Relaxed structures: Rh

Films of Rh with (10-11) faces were cut to different thicknesses. Each has the bulk's composition, and bare surfaces. The in-plane lattice was held at the bulk's, and all atoms relaxed.

The (10-11) surface of Rh (P63/mmc), 6.2 Å film, relaxed in PBEsol (Quantum ESPRESSO):
6
Lattice="5.1009 0.0001 0 -0.7097 2.5955 0 0 0 17.4422" pbc="T T F"
Rh 4.221 2.549 6.57
Rh 2.409 0.659 6.873
Rh 0.51 1.534 8.536
Rh 3.039 2.226 8.907
Rh 1.85 0.506 10.569
Rh 4.429 1.211 10.873

The (10-11) surface of Rh (P63/mmc), 8.2 Å film, relaxed in PBEsol (Quantum ESPRESSO):
8
Lattice="5.1009 0.0001 0 -0.7097 2.5955 0 0 0 19.4925" pbc="T T F"
Rh 4.184 2.539 6.568
Rh 2.377 0.65 6.855
Rh 0.513 1.535 8.547
Rh 3.055 2.23 8.91
Rh 1.913 0.523 10.582
Rh 4.455 1.218 10.945
Rh 2.592 2.104 12.637
Rh 0.785 0.215 12.925

The (10-11) surface of Rh (P63/mmc), 10.3 Å film, relaxed in PBEsol (Quantum ESPRESSO):
10
Lattice="5.1009 0.0001 0 -0.7097 2.5955 0 0 0 21.5427" pbc="T T F"
Rh 4.184 2.539 6.564
Rh 2.375 0.649 6.85
Rh 0.513 1.535 8.539
Rh 3.054 2.23 8.899
Rh 1.919 0.525 10.595
Rh 4.47 1.222 10.947
Rh 2.625 2.113 12.644
Rh 0.775 0.212 13.004
Rh 4.014 1.098 14.692
Rh 1.495 1.804 14.978

The (10-11) surface of Rh (P63/mmc), 12.3 Å film, relaxed in PBEsol (Quantum ESPRESSO):
12
Lattice="5.1009 0.0001 0 -0.7097 2.5955 0 0 0 23.593" pbc="T T F"
Rh 4.195 2.542 6.565
Rh 2.384 0.652 6.852
Rh 0.518 1.536 8.541
Rh 3.058 2.231 8.897
Rh 1.917 0.524 10.59
Rh 4.467 1.221 10.94
Rh 2.631 2.114 12.653
Rh 0.79 0.216 13.003
Rh 4.04 1.105 14.696
Rh 1.479 1.799 15.052
Rh 0.323 0.088 16.741
Rh 2.903 0.794 17.028
